Crystal record: ZrMo3S8 (Imm2)

The starting structure is that of MoS2 (P6_3/mmc), with 1/4 of the Mo replaced by Zr in one ordered arrangement.

We optimised the atoms and lattice with plane-wave r2SCAN+D3(BJ) in VASP, keeping the symmetry. For comparison we relaxed it with rev-vdW-DF2 (VASP).

Computing times, on virtual CPUs of a shared Intel Xeon server
Method | k-points | One run
r2SCAN+D3(BJ) (VASP) | 9×9×9 | 4 min on 8 CPUs
rev-vdW-DF2 (VASP) | 9×9×9 | 2.5 min on 8 CPUs
r2SCAN+rVV10 (VASP) | 9×9×9 | 5.5 min on 8 CPUs
One run is the wall time to compute the 12-atom cell from scratch, at fixed geometry with those k-points, plus any analysis of its bands, orbitals and charges, which differs between methods.

The formation energy's elemental references include the S8 molecule. The density of states is a broadened average over interpolated bands, and can be 20% or more from the value at the Fermi level itself. A review of the runs doubts the density of states, as the average over energy may be far from the value at the Fermi level itself, and can even change the other way.

Property | Method and value
Formation energy (eV/atom) | r2SCAN+D3(BJ) gives −1.113, rev-vdW-DF2 gives −1.080
Volume per atom (Å³) | r2SCAN+D3(BJ) gives 18.80, rev-vdW-DF2 gives 18.71
Density of states within 0.4 eV of E_F (states/eV per atom) | r2SCAN+D3(BJ) gives 0.26, rev-vdW-DF2 gives 0.31

It has no band gap in r2SCAN+D3(BJ), and the states at the Fermi level are mainly Mo d and S p.

The crystal is orthorhombic (Imm2). Its primitive cell in fractional coordinates:
a, b, c = 3.253, 5.677, 12.644 Å; α, β, γ = 77.03°, 97.39°, 90°
S 0.6877 0.9786 0.3755
S 0.0629 0.2555 0.1258
S 0.8123 0.8533 0.6246
S 0.9371 0.3813 0.8742
S 0.1877 0.4779 0.3754
S 0.5672 0.778 0.1344
S 0.3123 0.3541 0.6245
S 0.4328 0.9125 0.8656
Zr 0 0.6816 0
Mo 0.5 0.1609 0
Mo 0.2501 0.083 0.5001
Mo 0.7499 0.5831 0.4999